Triclinic AuPSeS from first principles

This crystal was built from AuPS2 (Pm) by replacing 50% of the S by Se in an ordered pattern.

How was it computed?
We optimised the atoms and lattice with plane-wave r2SCAN+D3(BJ) in our DFT code. We then ran the hybrid HSE06+D3(BJ) (VASP) on the result. For comparison we relaxed it with rVV10 (our DFT code).

Computing times, on virtual CPUs of a shared AMD EPYC server
Method | k-points | One run
r2SCAN+D3(BJ) (our DFT code) | 7×7×7 | 3.1 min on 2 CPUs
r2SCAN+D3(BJ) (VASP) | 7×7×7 | not given
rVV10 (our DFT code) | 7×7×7 | 3.3 min on 1 CPU
r2SCAN+D4 (VASP) | 7×7×7 | not given
MS-B86bl (VASP) | 7×7×7 | not given
HSE06+D3(BJ) (VASP) | 6×6×6 | not given
DD-r2SCANH (our DFT code) | 4×4×4 | 2.5 min on 2 CPUs
One run is the wall time to compute the 8-atom cell from scratch, at fixed geometry with those k-points, plus any analysis of its bands, orbitals and charges, which differs between methods. HSE06+D3(BJ) (VASP) takes its exact exchange from every second k-point along each axis. One run of DD-r2SCANH (our DFT code) leaves out the run for its permittivity.

The formation energy's elemental references include orthorhombic P and the S8 molecule.

Where are the atoms?
data_AuPSeS
_symmetry_space_group_name_H-M 'P1'
_symmetry_Int_Tables_number 1
_cell_length_a 6.162
_cell_length_b 6.334
_cell_length_c 6.353
_cell_angle_alpha 63.13
_cell_angle_beta 63.02
_cell_angle_gamma 62.47
loop_
_atom_site_label
_atom_site_fract_x
_atom_site_fract_y
_atom_site_fract_z
P1 0.6559 0.7317 0.7416
P2 0.6658 0.238 0.2275
Se1 0.3126 0.2337 0.2365
S1 0.3211 0.7467 0.7475
Se2 0.6646 0.1331 0.6279
S2 0.6635 0.616 0.1147
Au1 0.005 0.9983 0.9978
Au2 0.9897 0.4978 0.5018

What is known of its stability?
At 0 K, r2SCAN+D3(BJ) finds no imaginary vibration at the zone centre.

What does the calculation predict?
Property | Method and value
Band gap (eV) | r2SCAN+D3(BJ) gives 0.47, HSE06+D3(BJ) gives 1.01, rVV10 gives 0.08
Formation energy (eV/atom) | r2SCAN+D3(BJ) gives −0.121, rVV10 gives −0.083
Volume per atom (Å³) | r2SCAN+D3(BJ) gives 23.32, rVV10 gives 24.25
Harmonic-mean electron mass (m_e) | r2SCAN+D3(BJ) gives 0.341

In r2SCAN+D3(BJ) the gap is indirect; the valence edge is mainly Se p and S p. The machine-learned potential PET-OMAD-S+D3(BJ) disagrees on the volume per atom, giving 20.67 Å³.